Mo3Rh2Cu3 (Amm2)

The starting structure is that of RhCu3 (P6_3/mmc), with 1/2 of the Cu replaced by Mo in one ordered arrangement.

Our DFT code relaxed the cell in PBEsol, with our DFT code's soft PAW datasets, plane waves to 420 eV, Gaussian smearing of 0.1 eV. That geometry also served for the hybrid HSE06 (our DFT code). A copy was also relaxed with the machine-learned potential PET-MAD-S 1.6.

Computing times, on virtual CPUs of a shared Intel Xeon server
Method | k-points | One run
PBEsol (our DFT code) | 8×8×8 | 3.2 min on 1 CPU
r2SCAN-L (VASP) | 8×8×8 | not given
r2SCAN (VASP) | 8×8×8 | not given
HSE06 (our DFT code) | 7×7×7 | 3.2 min on 6 CPUs
PET-MAD-S 1.6 | n/a | under 1 s on 1 CPU
One run is the wall time to compute the 8-atom cell from scratch, at fixed geometry with those k-points, plus any analysis of its bands, orbitals and charges, which differs between methods.

HSE06 tends to make a metal's bands too wide and its moments too large, so a GGA is often nearer to measurement. The density of states is a broadened average over interpolated bands, and can be 20% or more from the value at the Fermi level itself.

data_Mo3Rh2Cu3
_symmetry_space_group_name_H-M 'Amm2'
_symmetry_Int_Tables_number 38
_cell_length_a 4.258
_cell_length_b 5.484
_cell_length_c 9.307
_cell_angle_alpha 90
_cell_angle_beta 90
_cell_angle_gamma 90
loop_
_atom_site_label
_atom_site_fract_x
_atom_site_fract_y
_atom_site_fract_z
Cu1 0 0.2649 0.4111
Cu2 0.5 0 0.834
Mo1 0 0 0.1682
Mo2 0.5 0.2451 0.0828
Rh1 0.5 0 0.3487
Rh2 0 0 0.6614

At 0 K, PBEsol finds an imaginary vibration in a supercell of 96 atoms, which may only come from too few k-points. In PBEsol it is unstable against its elements.

Property | PBEsol | HSE06 | PET-MAD-S 1.6
Formation energy (eV/atom) | 0.163 | n/a | 0.176
Volume per atom (Å³) | 13.58 | n/a | 13.82
Bulk modulus (GPa) | 231 | n/a | 187
Density of states at E_F (states/eV per atom) | 1.08 | 0.75 | n/a
Shear modulus (GPa) | 48 | n/a | 30
Debye temperature from elasticity (K) | 304 | n/a | 242
Highest phonon at Γ (cm⁻¹) | 247 | n/a | 234

It has no band gap in PBEsol, and the states at the Fermi level are mainly Mo d and Rh d. It has none in HSE06 either.